Computed properties of BaLi2GeS4 (P-421m)

BaLi2GeS4 was built from BaAg2GeS4 (I222) by replacing Ag by Li, then rearranging the Ge and Li atoms into a pattern of space group P-421m.

GPAW relaxed the cell in PBEsol, with GPAW's PBE PAW data sets, plane waves to 400 eV, Gaussian smearing of 0.1 eV. A copy was also relaxed with the machine-learned potential PET-OMat-S and r2SCAN (GPAW).

Computing times, on virtual CPUs of a shared AMD EPYC server
Method | k-points | One run
PBEsol (GPAW) | 5×5×4 | 5 min on 4 CPUs
r2SCAN (GPAW) | 5×5×4 | 12 min on 8 CPUs
TASK (VASP) | 5×5×4 | not given
HSE06 (VASP) | 3×3×2 | not given
PET-OMat-S | n/a | under 1 s on 1 CPU
One run is the wall time to compute the 16-atom cell from scratch, at fixed geometry with those k-points, plus any analysis of its bands, orbitals and charges, which differs between methods.

An atom moved by 0.9 Å as the cell relaxed, so its bonds may not be those that it was built with. The cell's proportions changed by 54% as it relaxed. A machine-learned potential finds that this structure, once disturbed, distorts and gains at least 112 meV per atom. The formation energy's elemental references include the S8 molecule. The density of states is a broadened average over interpolated bands, and can be 20% or more from the value at the Fermi level itself.

Formation energy (eV/atom): PBEsol gives −0.937, PET-OMat-S gives −0.914, r2SCAN gives −1.049
Volume per atom (Å³): PBEsol gives 23.59, PET-OMat-S gives 24.78, r2SCAN gives 24.17
Density of states within 0.4 eV of E_F (states/eV per atom): PBEsol gives 0.32, r2SCAN gives 0.31

It has no band gap in PBEsol, and the states at the Fermi level are mainly S p.

At 0 K, PET-OMat-S finds it unstable, with imaginary vibration at the zone centre (down to 263i cm⁻¹). In PBEsol another ordering, of space group I-42m, lies 363 meV/atom lower.

The crystal is tetragonal, P-421m (No. 113), with a = 5.887 Å, c = 10.890 Å. Its sites are S 4e (0.254, 0.246, 0.6059), 4e (0.341, 0.159, 0.1015); Li 2c (1/2, 0, 0.2848), 2a (0, 0, 0); Ge 2b (0, 0, 1/2); Ba 2c (0, 1/2, 0.1657).